Relaxed structures from a DFT study of W on Mg's site in MgF2 (P42/mnm)

They can include metastable forms and reference structures, such as a clean host or a free molecule. Learned potentials proposed many of the starting structures, and made any amorphous part.

A periodic cell (F128Mg63W, atomic moments summing to 1.9 μB), relaxed in r2SCAN:
192
Lattice="-9.2388 -9.2388 0 9.2388 -9.2388 0 0 -9.2388 12.1788" pbc="T T T"
Mg 0.003 -13.862 -0.001
F -3.22 -12.459 -0.001
F 1.406 -12.466 -0.001
F 7.758 -10.705 0
F -6.015 -10.638 -0.001
F -1.398 -10.639 -0.001
F 3.226 -10.646 -0.001
Mg -4.621 -9.235 0
Mg 0 -9.239 -0.001
Mg 4.621 -9.243 -0.001
F -7.758 -7.772 -0.001
F -3.226 -7.831 -0.001
F 1.398 -7.839 -0.001
F 6.015 -7.839 -0.001
F -6.004 -6.004 -0.001
F -1.407 -6.011 -0.001
F 3.219 -6.018 -0.001
Mg -4.62 -4.619 -0.001
Mg -0.003 -4.615 0
Mg 4.619 -4.619 -0.001
F -3.235 -3.234 -0.001
F 1.402 -3.224 0
Mg -2.308 -16.17 1.523
F -3.71 -14.77 1.519
F 0.915 -14.77 1.527
F 3.711 -12.951 1.529
F -5.53 -12.948 1.519
F -0.907 -12.949 1.52
Mg 2.312 -11.551 1.521
Mg -6.93 -11.545 1.524
Mg -2.31 -11.55 1.517
F 0.912 -10.152 1.513
F 5.526 -10.155 1.53
F -3.708 -10.146 1.52
F -5.527 -8.323 1.53
F -0.913 -8.326 1.513
F 3.707 -8.332 1.52
Mg -2.312 -6.925 1.522
Mg 2.31 -6.927 1.517
F -3.712 -5.527 1.529
F 0.906 -5.529 1.521
F -0.916 -3.708 1.528
Mg 2.343 -16.136 1.556
Mg 6.895 -11.581 1.556
F -0.924 -17.561 1.731
F -8.314 -10.154 1.731
Mg -4.619 -13.858 3.039
Mg -0.002 -13.859 3.047
F -3.22 -12.459 3.038
F 1.403 -12.463 3.041
F -1.399 -10.639 3.035
F 3.223 -10.641 3.042
Mg -4.617 -9.241 3.048
Mg 0 -9.238 3.023
Mg 4.617 -9.236 3.047
F -3.223 -7.836 3.042
F 1.399 -7.838 3.035
F -1.403 -6.013 3.042
F 3.22 -6.019 3.037
Mg 0.002 -4.618 3.047
F -3.237 -17.066 3.055
F 1.411 -17.065 3.071
F -1.411 -15.243 3.055
F 3.229 -15.249 3.072
Mg 4.619 -13.858 3.055
F -7.827 -12.473 3.055
F 6.009 -12.469 3.072
F -6.001 -10.651 3.057
F 7.828 -10.652 3.071
Mg 0 -18.478 3.168
F 0.913 -10.152 4.536
F -0.913 -8.325 4.537
F 0.918 -19.395 4.64
F -0.919 -17.562 4.64
F 3.709 -17.569 4.571
Mg -2.318 -16.162 4.573
Mg 2.311 -16.167 4.588
F -3.712 -14.765 4.565
F 0.909 -14.769 4.571
F 5.529 -14.767 4.574
F -5.526 -12.952 4.565
F -0.907 -12.944 4.566
F 3.709 -12.949 4.573
F 8.33 -12.946 4.572
Mg -6.921 -11.556 4.574
Mg -2.31 -11.55 4.555
Mg 2.312 -11.552 4.562
Mg 6.927 -11.55 4.588
F -3.704 -10.146 4.567
F 5.53 -10.147 4.571
F 3.705 -8.33 4.567
Mg -2.313 -6.925 4.562
Mg 2.311 -6.927 4.555
F 0.908 -5.533 4.566
Mg 0 -9.238 6.034
F -1.4 -19.878 6.109
Mg 0 -18.478 6.143
F -3.227 -17.072 6.097
F 1.399 -17.078 6.108
F 6.011 -17.071 6.082
F -6.018 -15.257 6.078
F -1.405 -15.251 6.095
F 3.22 -15.257 6.101
F 7.833 -15.25 6.082
Mg -4.619 -13.858 6.084
Mg 0 -13.858 6.089
Mg 4.619 -13.858 6.094
F -7.833 -12.466 6.096
F -3.22 -12.459 6.077
F 1.405 -12.465 6.083
F 6.018 -12.459 6.101
F -6.011 -10.645 6.096
F -1.399 -10.638 6.07
F 3.227 -10.644 6.081
Mg -4.62 -9.239 6.089
Mg 4.619 -9.239 6.089
F 1.4 -7.838 6.069
Mg 0 -4.619 6.089
F 0.919 -10.154 7.537
F -0.918 -8.321 7.537
F -0.908 -22.184 7.612
Mg -2.311 -20.789 7.623
Mg 2.312 -20.791 7.615
F -3.705 -19.386 7.611
F 0.913 -19.392 7.641
F -5.531 -17.57 7.607
F -0.913 -17.564 7.641
F 3.704 -17.57 7.611
Mg -6.927 -16.166 7.589
Mg -2.312 -16.164 7.615
Mg 2.31 -16.166 7.623
Mg 6.921 -16.16 7.604
F -8.331 -14.77 7.606
F -3.71 -14.767 7.605
F 0.907 -14.772 7.612
F 5.525 -14.764 7.613
F 3.712 -12.951 7.613
F -5.529 -12.949 7.604
F -0.909 -12.947 7.607
Mg 2.318 -11.554 7.604
Mg -2.311 -11.549 7.589
F -3.709 -10.147 7.607
Mg 0 -9.238 9.008
Mg -0.002 -23.098 9.131
F -3.221 -21.697 9.14
F 1.403 -21.703 9.136
F -1.4 -19.878 9.143
F 3.223 -19.881 9.136
Mg -4.618 -18.48 9.13
Mg 4.617 -18.475 9.13
F -7.828 -17.064 9.107
F -3.223 -17.075 9.136
F 1.399 -17.077 9.143
F 6.001 -17.065 9.12
F -1.403 -15.252 9.137
F 3.219 -15.257 9.14
F -6.01 -15.248 9.106
F 7.827 -15.243 9.122
Mg -4.619 -13.857 9.122
Mg 0.002 -13.857 9.131
Mg 4.619 -13.858 9.138
F -3.229 -12.467 9.106
F 1.411 -12.473 9.122
F -1.411 -10.652 9.106
F 3.237 -10.65 9.122
Mg 0 -18.478 9.154
F 8.313 -17.561 10.445
F 0.924 -10.156 10.444
F 0.915 -24.009 10.649
F 3.712 -22.189 10.649
F 5.527 -19.393 10.647
F -5.527 -17.561 10.648
Mg -6.895 -16.136 10.622
F -3.712 -14.765 10.649
F -0.915 -12.946 10.65
Mg -2.344 -11.58 10.622
F -0.907 -22.187 10.657
Mg -2.311 -20.789 10.661
Mg 2.311 -20.791 10.656
F -3.708 -19.384 10.658
F 0.913 -19.39 10.664
F -0.913 -17.564 10.665
F 3.708 -17.57 10.657
Mg -2.312 -16.165 10.656
Mg 2.31 -16.167 10.661
Mg 6.929 -16.171 10.654
F 0.907 -14.767 10.657
F 5.529 -14.769 10.658
F 3.709 -12.946 10.658
Mg 2.308 -11.546 10.654
F -1.403 -24.493 12.177
W -0.001 -9.238 12.177

A periodic cell (F128Mg63W, charge -2, atomic moments summing to 3.6 μB), relaxed in r2SCAN:
192
Lattice="-9.2388 -9.2388 0 9.2388 -9.2388 0 0 -9.2388 12.1788" pbc="T T T"
Mg -4.596 -13.886 0.019
Mg 4.628 -13.831 0.013
F 6.013 -12.45 0.015
F -5.975 -10.701 0.014
F -1.406 -10.634 0.004
Mg -4.685 -9.193 0.006
F 1.377 -7.832 -0.001
F -5.976 -5.98 0.006
F -1.398 -6.033 0
F 3.214 -6.022 0.004
Mg -0.024 -4.599 0.007
F -0.083 -16.699 1.355
Mg -2.195 -16.31 1.529
Mg 2.222 -16.214 1.491
F -3.67 -14.781 1.522
F 1.056 -14.549 1.548
F -5.527 -12.982 1.534
F -0.93 -12.946 1.524
F 3.692 -12.927 1.531
Mg -6.94 -11.577 1.548
Mg -2.325 -11.552 1.521
Mg 2.302 -11.542 1.523
Mg 7.01 -11.405 1.547
F 5.389 -10.234 1.524
F -3.706 -10.144 1.517
F 0.901 -10.134 1.522
F -0.924 -8.332 1.522
F 3.673 -8.335 1.504
Mg -2.33 -6.93 1.524
Mg 2.3 -6.924 1.523
F -3.701 -5.522 1.534
F 0.894 -5.536 1.524
F -0.934 -3.736 1.528
F -5.457 -8.286 1.585
F -8.372 -10.335 1.762
F -1.742 -18.145 2.003
Mg -0.103 -18.477 3.011
Mg -4.595 -13.896 3.047
Mg 4.602 -13.855 3.03
Mg 0.007 -13.85 3.041
F -3.226 -12.458 3.048
F -1.402 -10.643 3.047
Mg -0.011 -9.238 3.043
Mg 4.622 -9.21 3.035
F 1.38 -7.836 3.04
F -1.402 -6.037 3.047
F 3.219 -15.265 3.056
F -1.407 -15.246 3.075
F -7.797 -12.551 3.089
F 5.986 -12.452 3.05
F 1.364 -12.395 3.074
F -5.976 -10.678 3.063
F 3.196 -10.615 3.061
Mg -4.618 -9.245 3.058
F -3.201 -7.852 3.066
F 3.214 -6.028 3.055
Mg -0.031 -4.606 3.054
F 1.457 -17.159 3.18
F -3.464 -16.872 3.151
F 7.978 -10.896 3.213
F 0.912 -19.389 4.617
F -0.952 -17.563 4.605
F 3.74 -17.571 4.601
Mg -2.337 -16.152 4.568
Mg 2.325 -16.177 4.574
F 0.924 -14.752 4.574
F 5.525 -14.757 4.572
F -3.686 -14.704 4.62
F -5.532 -12.951 4.572
F -0.915 -12.95 4.575
F 8.271 -13.048 4.625
F 3.69 -12.946 4.569
Mg -2.316 -11.561 4.567
Mg 6.901 -11.605 4.597
Mg -6.948 -11.543 4.56
Mg 2.306 -11.53 4.574
F -3.695 -10.153 4.582
F 0.903 -10.134 4.574
F 5.541 -10.134 4.561
F 3.652 -8.367 4.593
F -0.925 -8.334 4.563
Mg -2.318 -6.924 4.574
Mg 2.297 -6.937 4.565
F 0.893 -5.554 4.571
F -1.416 -19.894 6.114
Mg -0.014 -18.479 6.073
F -3.241 -17.058 6.102
F 1.384 -17.065 6.109
F 5.997 -17.069 6.089
F -6.019 -15.254 6.078
F -1.399 -15.255 6.095
F 3.216 -15.262 6.104
Mg 0.004 -13.865 6.084
Mg 4.594 -13.857 6.082
Mg -4.637 -13.837 6.102
F -7.846 -12.466 6.092
F 1.393 -12.453 6.093
F 5.973 -12.451 6.117
F -3.235 -12.442 6.103
F -6.009 -10.658 6.095
F -1.4 -10.655 6.082
F 3.23 -10.649 6.099
Mg -4.617 -9.251 6.099
Mg -0.013 -9.234 6.084
Mg 4.623 -9.237 6.079
F 1.382 -7.829 6.083
F -1.404 -6.041 6.105
Mg 0.002 -4.641 6.1
F -0.926 -22.187 7.607
Mg -2.318 -20.79 7.621
Mg 2.294 -20.78 7.605
F -3.704 -19.385 7.601
F 0.899 -19.376 7.611
F -5.518 -17.569 7.593
F -0.919 -17.564 7.607
F 3.668 -17.594 7.6
Mg -6.918 -16.155 7.604
Mg -2.314 -16.155 7.606
Mg 2.296 -16.177 7.614
Mg 6.905 -16.167 7.618
F -3.716 -14.753 7.619
F 0.91 -14.767 7.615
F -8.323 -14.747 7.611
F 5.518 -14.742 7.593
F -0.916 -12.971 7.599
F 3.684 -12.957 7.61
F -5.545 -12.943 7.624
Mg -2.313 -11.562 7.617
Mg 2.3 -11.542 7.618
F 0.902 -10.157 7.582
F -3.705 -10.143 7.621
F -0.965 -8.349 7.559
F -7.861 -17.078 9.005
Mg -0.016 -23.084 9.133
F -3.239 -21.688 9.135
F 1.371 -21.66 9.115
F -1.415 -19.868 9.136
F 3.201 -19.869 9.125
Mg -4.603 -18.479 9.121
Mg -0.016 -18.47 9.127
Mg 4.598 -18.471 9.133
F -3.194 -17.084 9.115
F 1.382 -17.07 9.141
F 5.874 -16.987 9.078
F -6.021 -15.254 9.129
F -1.395 -15.266 9.13
F 3.205 -15.263 9.129
F 7.801 -15.22 9.11
Mg -0.005 -13.858 9.136
Mg 4.605 -13.858 9.127
F -3.232 -12.456 9.137
F 1.408 -12.473 9.133
F -1.364 -10.713 9.091
F 3.252 -10.664 9.123
Mg -0.036 -9.223 9.098
Mg -4.634 -13.856 9.153
F 8.03 -17.644 10.363
F 0.98 -10.16 10.53
F 0.949 -23.899 10.615
F -0.922 -22.156 10.647
F 0.898 -19.368 10.644
F 5.503 -19.387 10.628
F -5.434 -17.523 10.586
Mg 6.876 -16.16 10.638
F 5.493 -14.76 10.635
F -0.925 -12.982 10.638
F 3.702 -22.163 10.654
Mg -2.327 -20.781 10.665
Mg 2.291 -20.784 10.651
F -3.712 -19.384 10.666
F -0.921 -17.562 10.654
F 3.677 -17.575 10.659
Mg -6.961 -16.194 10.696
Mg -2.326 -16.164 10.658
Mg 2.302 -16.163 10.665
F -3.697 -14.75 10.653
F 0.904 -14.771 10.659
F 3.709 -12.97 10.661
Mg 2.334 -11.569 10.666
Mg -2.291 -11.524 10.677
F -1.492 -24.41 12.112
W -8.621 -17.954 12.077
F -1.391 -10.706 12.139
Mg 0.008 -23.116 12.175
F -3.232 -21.692 12.178
F 1.356 -21.637 12.167
F 3.185 -19.857 12.162
Mg -0.012 -18.476 12.176
Mg 4.626 -18.49 12.177
F -3.215 -17.082 12.177
F 5.972 -17.055 12.165
F 1.413 -12.483 12.17

A periodic cell (F128Mg63W, charge -1, atomic moments summing to 1 μB), relaxed in r2SCAN:
192
Lattice="-9.2388 -9.2388 0 9.2388 -9.2388 0 0 -9.2388 12.1788" pbc="T T T"
F 3.242 -15.235 0.011
Mg 0.011 -13.867 0.014
F -1.396 -10.635 -0.001
F 3.213 -10.64 0.002
Mg -4.629 -9.227 0.014
Mg 0 -9.238 0
F 1.396 -7.842 0.002
F 5.962 -7.803 0.023
F -1.402 -6.024 0.002
F 3.216 -6.021 0.004
Mg -4.619 -4.618 0.001
Mg 4.619 -4.619 0.001
F 1.44 -3.28 0.022
W -0.002 -0.002 0.002
F 1.506 -16.984 0.217
Mg -2.269 -16.15 1.512
F -3.713 -14.764 1.527
F -5.525 -12.95 1.527
F -0.9 -12.927 1.525
F 3.714 -12.939 1.532
Mg -2.312 -11.551 1.516
Mg -6.913 -11.505 1.511
Mg 2.313 -11.548 1.526
Mg 7.024 -11.453 1.461
F -3.688 -10.138 1.525
F 0.91 -10.148 1.52
F 5.545 -10.138 1.511
F -0.909 -8.327 1.521
F 3.694 -8.343 1.52
Mg -2.309 -6.924 1.526
Mg 2.307 -6.931 1.522
F -3.701 -5.524 1.533
F 0.894 -5.543 1.521
F -0.898 -3.692 1.511
Mg 2.388 -16.09 1.632
F 0.952 -14.701 1.565
F -5.459 -8.285 1.568
F -0.694 -17.256 1.753
F -8.014 -9.926 1.756
F -3.199 -17.075 3.036
Mg -4.625 -13.862 3.043
Mg 4.681 -13.796 3.048
F -3.223 -12.461 3.04
F -7.839 -12.435 3.034
F 6.069 -12.407 3.009
F -1.399 -10.638 3.035
F 3.23 -10.63 3.045
Mg -0.002 -9.24 3.038
Mg 4.638 -9.231 3.033
F 1.395 -7.843 3.043
F -1.392 -6.007 3.045
F 3.211 -6.026 3.044
Mg 0.006 -4.599 3.034
Mg 0.058 -18.416 3.093
F -1.456 -15.157 3.086
F 3.289 -15.188 3.123
Mg 0.003 -13.84 3.06
F 1.405 -12.437 3.059
F -5.918 -10.693 3.087
F 7.881 -10.595 3.085
Mg -4.599 -9.235 3.06
F -3.196 -7.833 3.06
F 1.484 -16.99 3.167
Mg -2.315 -11.554 4.546
F 0.94 -19.369 4.619
F -0.894 -17.537 4.619
F 3.74 -17.548 4.589
Mg -2.308 -16.16 4.561
Mg 2.358 -16.119 4.628
F -3.742 -14.791 4.573
F 0.93 -14.736 4.589
F 5.57 -14.729 4.574
F -5.554 -12.98 4.573
F -0.899 -12.923 4.579
F 3.748 -12.908 4.575
F 8.337 -12.943 4.57
Mg -6.922 -11.546 4.561
Mg 2.321 -11.539 4.572
Mg 6.957 -11.52 4.555
F 0.91 -10.151 4.554
F -3.685 -10.137 4.58
F 5.533 -10.14 4.569
F -0.912 -8.329 4.555
F 3.713 -8.327 4.561
Mg -2.299 -6.917 4.573
Mg 2.302 -6.936 4.566
F 0.911 -5.524 4.561
F -3.25 -12.488 6.044
F 1.392 -21.697 6.085
F -1.387 -19.865 6.104
Mg 0.014 -18.462 6.11
F -3.221 -17.083 6.086
F 1.417 -17.059 6.117
F 6.01 -17.062 6.087
F -6.044 -15.282 6.102
F -1.415 -15.248 6.093
F 3.249 -15.227 6.135
Mg -4.649 -13.887 6.087
Mg 0 -13.857 6.09
Mg 4.648 -13.829 6.092
F 1.415 -12.466 6.087
F 6.043 -12.435 6.08
F -6.01 -10.654 6.093
F -1.417 -10.656 6.063
F 3.221 -10.632 6.094
Mg -0.014 -9.254 6.069
Mg -4.62 -9.238 6.09
Mg 4.619 -9.238 6.09
F 1.386 -7.851 6.077
F -1.392 -6.019 6.095
Mg 0 -4.619 6.09
Mg -2.358 -11.596 7.549
F -0.911 -22.192 7.619
Mg -2.301 -20.779 7.614
Mg 2.299 -20.798 7.606
F -3.713 -19.388 7.619
F 0.912 -19.387 7.625
F -5.535 -17.577 7.612
F -0.91 -17.564 7.626
F 3.686 -17.577 7.6
Mg -6.96 -16.199 7.627
Mg -2.321 -16.177 7.607
Mg 2.315 -16.161 7.633
Mg 6.922 -16.169 7.619
F -8.339 -14.775 7.612
F -3.748 -14.808 7.605
F 0.899 -14.791 7.601
F 5.553 -14.737 7.607
F -5.571 -12.987 7.605
F -0.93 -12.979 7.591
F 3.741 -12.925 7.607
Mg 2.309 -11.555 7.619
F -3.74 -10.167 7.591
F 0.894 -10.177 7.562
F -0.939 -8.346 7.562
F -1.485 -10.725 9.014
Mg -0.007 -23.116 9.146
F -3.211 -21.689 9.136
F 1.392 -21.708 9.135
F -1.395 -19.873 9.137
F 3.196 -19.883 9.119
Mg -4.637 -18.485 9.146
Mg 0.002 -18.476 9.141
Mg 4.598 -18.481 9.119
F -7.881 -17.121 9.108
F -3.23 -17.084 9.135
F 1.399 -17.077 9.144
F 5.921 -17.026 9.094
F -1.406 -15.278 9.12
F 3.223 -15.255 9.139
F 7.837 -15.279 9.145
Mg -4.681 -13.92 9.13
Mg -0.003 -13.876 9.12
Mg 4.625 -13.853 9.137
F 1.453 -12.555 9.094
F -3.291 -12.529 9.051
F 3.2 -10.641 9.144
Mg -0.062 -9.302 9.088
F -6.068 -15.307 9.168
F 8.026 -17.778 10.431
F 0.703 -10.45 10.431
Mg -2.395 -11.632 10.543
F 3.702 -22.192 10.646
F 5.456 -19.433 10.61
F -3.715 -14.775 10.647
F -0.953 -13.016 10.613
F 0.899 -24.023 10.668
F -0.895 -22.173 10.659
Mg -2.307 -20.785 10.659
Mg 2.309 -20.791 10.654
F -3.694 -19.373 10.659
F 0.91 -19.388 10.659
F -5.543 -17.577 10.668
F -0.91 -17.567 10.659
F 3.688 -17.577 10.654
Mg -7.011 -16.25 10.718
Mg -2.313 -16.167 10.654
Mg 2.312 -16.165 10.665
Mg 6.911 -16.209 10.668
F 0.9 -14.789 10.654
F 5.524 -14.765 10.653
F 3.714 -12.952 10.652
Mg 2.27 -11.567 10.668
F -1.51 -10.734 11.945
F -1.437 -24.438 12.156
F -3.216 -21.694 12.176
F 1.402 -21.692 12.177
F -5.963 -19.911 12.155
Mg 4.629 -18.488 12.165
F -3.213 -17.075 12.177
Mg -0.011 -13.848 12.166
F -3.24 -12.48 12.17

A periodic cell (F128Mg63W, charge +1, atomic moments summing to 2.9 μB), relaxed in r2SCAN:
192
Lattice="-9.2388 -9.2388 0 9.2388 -9.2388 0 0 -9.2388 12.1788" pbc="T T T"
F -1.37 -15.314 0.001
Mg 0.005 -13.859 0
F -3.223 -12.463 0
F 1.406 -12.471 0
F 6.013 -12.463 0
F 7.789 -10.684 0.002
F -6.07 -10.608 0
F -1.401 -10.643 0
F 3.229 -10.647 0
Mg -4.615 -9.234 0
Mg 0 -9.239 0
Mg 4.615 -9.244 0
F 6.069 -7.869 0.001
F -7.789 -7.794 0
F -3.229 -7.831 0
F 1.401 -7.835 0.001
F -6.013 -6.015 0
F -1.406 -6.007 0.001
F 3.223 -6.015 0
Mg -4.62 -4.619 0
Mg -0.005 -4.619 0
Mg 4.619 -4.619 0
F 1.37 -3.164 0
W 0 0 0
Mg -2.348 -16.133 1.539
F -3.717 -14.762 1.516
F 0.914 -14.785 1.522
F -5.522 -12.955 1.517
F -0.918 -12.969 1.517
F 3.713 -12.954 1.528
Mg -6.891 -11.584 1.539
Mg 2.31 -11.551 1.52
Mg -2.309 -11.55 1.518
F -3.726 -10.156 1.517
F 0.913 -10.153 1.512
F 5.54 -10.153 1.523
F -5.541 -8.326 1.523
F -0.914 -8.325 1.512
F 3.726 -8.321 1.517
Mg -2.31 -6.926 1.52
Mg 2.309 -6.927 1.518
F -3.714 -5.524 1.528
F 0.918 -5.508 1.517
F -0.914 -3.694 1.523
F -0.911 -17.572 1.615
Mg 2.364 -16.116 1.566
Mg 6.874 -11.601 1.566
F -8.329 -10.146 1.615
F -3.211 -17.08 3.047
F 1.396 -17.083 3.04
F -1.398 -15.27 3.047
Mg -0.001 -13.858 3.048
F -3.222 -12.462 3.036
F 1.402 -12.468 3.036
F -7.841 -12.447 3.047
F -6.028 -10.636 3.048
F -1.401 -10.641 3.033
F 3.227 -10.642 3.036
F 7.841 -10.636 3.041
Mg -4.616 -9.239 3.048
Mg 0 -9.238 3.021
Mg 4.616 -9.238 3.048
F -3.227 -7.835 3.036
F 1.4 -7.836 3.033
F -1.403 -6.009 3.036
F 3.223 -6.016 3.036
Mg 0 -4.619 3.048
F 3.227 -15.252 3.082
Mg -4.619 -13.858 3.052
Mg 4.619 -13.859 3.061
F 6.011 -12.466 3.081
Mg 0 -18.479 3.179
F 0.913 -10.152 4.535
F -0.914 -8.324 4.536
F 0.916 -19.395 4.625
F -0.918 -17.562 4.625
F 3.699 -17.574 4.566
Mg -2.319 -16.16 4.588
Mg 2.307 -16.171 4.593
F -3.71 -14.767 4.563
F 0.904 -14.779 4.566
F 5.529 -14.769 4.573
F -0.911 -12.952 4.563
F -5.528 -12.948 4.563
F 3.708 -12.949 4.573
F 8.334 -12.937 4.567
Mg -6.92 -11.557 4.588
Mg -2.31 -11.55 4.555
Mg 2.311 -11.552 4.557
Mg 6.93 -11.547 4.593
F -3.711 -10.15 4.564
F 5.538 -10.143 4.566
F 3.712 -8.327 4.564
Mg -2.312 -6.926 4.557
Mg 2.311 -6.927 4.555
F 0.912 -5.526 4.564
Mg 0 -9.238 6.03
F -1.398 -19.875 6.106
Mg -0.001 -18.478 6.15
F -3.225 -17.075 6.101
F 1.396 -17.081 6.106
F -6.019 -15.258 6.078
F -1.402 -15.253 6.1
F 3.218 -15.258 6.101
Mg -4.619 -13.858 6.088
Mg 0 -13.858 6.09
Mg 4.619 -13.859 6.091
F -7.836 -12.464 6.101
F -3.219 -12.458 6.078
F 1.402 -12.463 6.079
F 6.018 -12.459 6.101
F -6.014 -10.642 6.101
F -1.397 -10.635 6.074
F 3.224 -10.642 6.078
Mg -4.62 -9.239 6.09
Mg 4.619 -9.239 6.09
F -3.225 -7.836 6.079
F 1.398 -7.842 6.073
F -1.403 -6.013 6.079
Mg 0 -4.62 6.09
F -0.912 -22.191 7.615
Mg -2.311 -20.79 7.624
Mg 2.312 -20.791 7.622
F -3.712 -19.39 7.615
F 0.914 -19.392 7.643
F -5.539 -17.573 7.613
F -0.914 -17.564 7.644
F 3.71 -17.567 7.615
Mg -6.93 -16.17 7.586
Mg -2.312 -16.165 7.622
Mg 2.31 -16.166 7.624
Mg 6.92 -16.16 7.592
F -8.335 -14.779 7.612
F -3.708 -14.768 7.606
F 0.911 -14.765 7.616
F 5.528 -14.768 7.616
F -5.53 -12.948 7.606
F -0.905 -12.938 7.613
F 3.709 -12.949 7.616
Mg 2.319 -11.556 7.592
Mg -2.308 -11.546 7.587
F 0.917 -10.154 7.555
F -3.7 -10.143 7.613
F -0.916 -8.321 7.555
Mg 0 -9.238 9.002
Mg -0.001 -23.098 9.131
F -3.223 -21.701 9.143
F 1.402 -21.707 9.143
F -1.401 -19.881 9.146
F 3.227 -19.881 9.143
Mg -4.616 -18.478 9.131
Mg 4.616 -18.477 9.131
F -7.842 -17.081 9.139
F -3.227 -17.074 9.143
F 1.4 -17.076 9.146
F 6.026 -17.079 9.132
F -6.011 -15.251 9.098
F 3.222 -15.255 9.143
F 7.839 -15.269 9.133
F -1.402 -15.248 9.143
Mg -4.619 -13.858 9.118
Mg 0 -13.858 9.131
Mg 4.619 -13.858 9.127
F -3.227 -12.464 9.098
F 1.398 -12.448 9.132
F -1.396 -10.634 9.139
F 3.212 -10.637 9.132
Mg 0 -18.478 9.158
F 8.328 -17.57 10.565
Mg -6.874 -16.115 10.613
Mg 6.89 -16.133 10.641
Mg -2.364 -11.6 10.613
Mg 2.348 -11.584 10.64
F 0.911 -10.145 10.564
F 0.914 -24.023 10.657
F -0.918 -22.208 10.663
F 3.714 -22.192 10.652
Mg -2.31 -20.79 10.661
Mg 2.31 -20.791 10.659
F -3.726 -19.396 10.662
F 0.914 -19.392 10.667
F 5.541 -19.391 10.657
F -5.54 -17.563 10.657
F -0.913 -17.564 10.667
F 3.726 -17.561 10.662
Mg -2.31 -16.166 10.659
Mg 2.309 -16.167 10.661
F -3.713 -14.762 10.652
F 5.522 -14.761 10.663
F 0.917 -14.748 10.662
F 3.717 -12.955 10.663
F -0.914 -12.932 10.657
